Relaxed structures: TaWMo2

Films of TaWMo2 with (010) faces were cut to different thicknesses. Each has the bulk's composition, and bare surfaces. Indices refer to the conventional cell of the ordered crystal (Immm). The in-plane lattice was held at the bulk's, and all atoms relaxed.

The (010) surface of TaWMo2 (Immm), 4.5 Å film, relaxed in r2SCAN:
8
Lattice="8.9918 0 0 0 3.1882 0 0 0 15.2495" pbc="T T F"
Ta 4.496 1.594 6.44
Mo 2.183 0 6.617
Mo 6.809 0 6.617
W 0 1.594 6.655
W 4.496 0 8.595
Mo 2.313 1.594 8.632
Mo 6.679 1.594 8.632
Ta 0 0 8.81

The (010) surface of TaWMo2 (Immm), 4.5 Å film, relaxed in PBEsol:
8
Lattice="8.9352 0 0 0 3.1688 0 0 0 15.2495" pbc="T T F"
Ta 4.468 1.584 6.451
Mo 2.175 0 6.625
Mo 6.76 0 6.625
W 0 1.584 6.661
W 4.468 0 8.588
Mo 2.293 1.584 8.625
Mo 6.643 1.584 8.625
Ta 0 0 8.798

The (010) surface of TaWMo2 (Immm), 4.5 Å film, relaxed in r2SCAN+SOC:
8
Lattice="8.9903 0 0 0 3.1878 0 0 0 15.2495" pbc="T T F"
Ta 4.495 1.594 6.438
Mo 2.185 0 6.618
Mo 6.805 0 6.618
W 0 1.594 6.648
W 4.495 0 8.602
Mo 2.31 1.594 8.632
Mo 6.68 1.594 8.632
Ta 0 0 8.811

The (010) surface of TaWMo2 (Immm), 6.7 Å film, relaxed in r2SCAN:
12
Lattice="8.9918 0 0 0 3.1882 0 0 0 17.499" pbc="T T F"
W 0 1.594 6.528
Ta 4.496 1.594 6.491
Mo 2.197 0 6.593
Mo 6.795 0 6.593
Ta 0 0 8.749
W 4.496 0 8.749
Mo 2.275 1.594 8.749
Mo 6.717 1.594 8.749
Mo 2.197 0 10.906
Mo 6.795 0 10.906
W 0 1.594 10.971
Ta 4.496 1.594 11.008

The (010) surface of TaWMo2 (Immm), 6.7 Å film, relaxed in PBEsol:
12
Lattice="8.9352 0 0 0 3.1688 0 0 0 17.499" pbc="T T F"
W 0 1.584 6.545
Ta 4.468 1.584 6.503
Mo 2.188 0 6.607
Mo 6.747 0 6.607
Ta 0 0 8.749
W 4.468 0 8.749
Mo 2.261 1.584 8.749
Mo 6.674 1.584 8.749
Mo 2.188 0 10.892
Mo 6.747 0 10.892
W 0 1.584 10.954
Ta 4.468 1.584 10.996

The (010) surface of TaWMo2 (Immm), 6.7 Å film, relaxed in r2SCAN+SOC:
12
Lattice="8.9903 0 0 0 3.1878 0 0 0 17.499" pbc="T T F"
W 0 1.594 6.524
Ta 4.495 1.594 6.486
Mo 2.198 0 6.593
Mo 6.792 0 6.593
Ta 0 0 8.749
W 4.495 0 8.749
Mo 2.276 1.594 8.749
Mo 6.714 1.594 8.749
Mo 2.198 0 10.906
Mo 6.792 0 10.906
W 0 1.594 10.975
Ta 4.495 1.594 11.013

The (010) surface of TaWMo2 (Immm), 9.0 Å film, relaxed in r2SCAN:
16
Lattice="8.9918 0 0 0 3.1882 0 0 0 19.7485" pbc="T T F"
Ta 4.496 1.594 6.482
Mo 2.185 0 6.597
Mo 6.806 0 6.597
W 0 1.594 6.558
W 4.496 0 8.709
Mo 2.268 1.594 8.729
Mo 6.723 1.594 8.729
Ta 0 0 8.784
Mo 2.227 0 11.02
Mo 6.764 0 11.02
W 0 1.594 11.039
Ta 4.496 1.594 10.964
W 4.496 0 13.19
Mo 2.311 1.594 13.152
Mo 6.681 1.594 13.152
Ta 0 0 13.267

The (010) surface of TaWMo2 (Immm), 9.0 Å film, relaxed in PBEsol:
16
Lattice="8.9352 0 0 0 3.1688 0 0 0 19.7485" pbc="T T F"
Ta 4.468 1.584 6.497
Mo 2.177 0 6.62
Mo 6.758 0 6.62
W 0 1.584 6.575
W 4.468 0 8.718
Mo 2.253 1.584 8.739
Mo 6.682 1.584 8.739
Ta 0 0 8.79
Mo 2.214 0 11.01
Mo 6.721 0 11.01
W 0 1.584 11.031
Ta 4.468 1.584 10.959
Mo 2.291 1.584 13.128
Mo 6.645 1.584 13.128
W 4.468 0 13.174
Ta 0 0 13.251

The (010) surface of TaWMo2 (Immm), 9.0 Å film, relaxed in r2SCAN+SOC:
16
Lattice="8.9903 0 0 0 3.1878 0 0 0 19.7485" pbc="T T F"
Ta 4.495 1.594 6.479
Mo 2.189 0 6.595
Mo 6.801 0 6.595
W 0 1.594 6.556
W 4.495 0 8.71
Mo 2.269 1.594 8.728
Mo 6.721 1.594 8.728
Ta 0 0 8.781
Mo 2.226 0 11.021
Mo 6.764 0 11.021
W 0 1.594 11.038
Ta 4.495 1.594 10.967
W 4.495 0 13.192
Mo 2.306 1.594 13.154
Mo 6.684 1.594 13.154
Ta 0 0 13.27
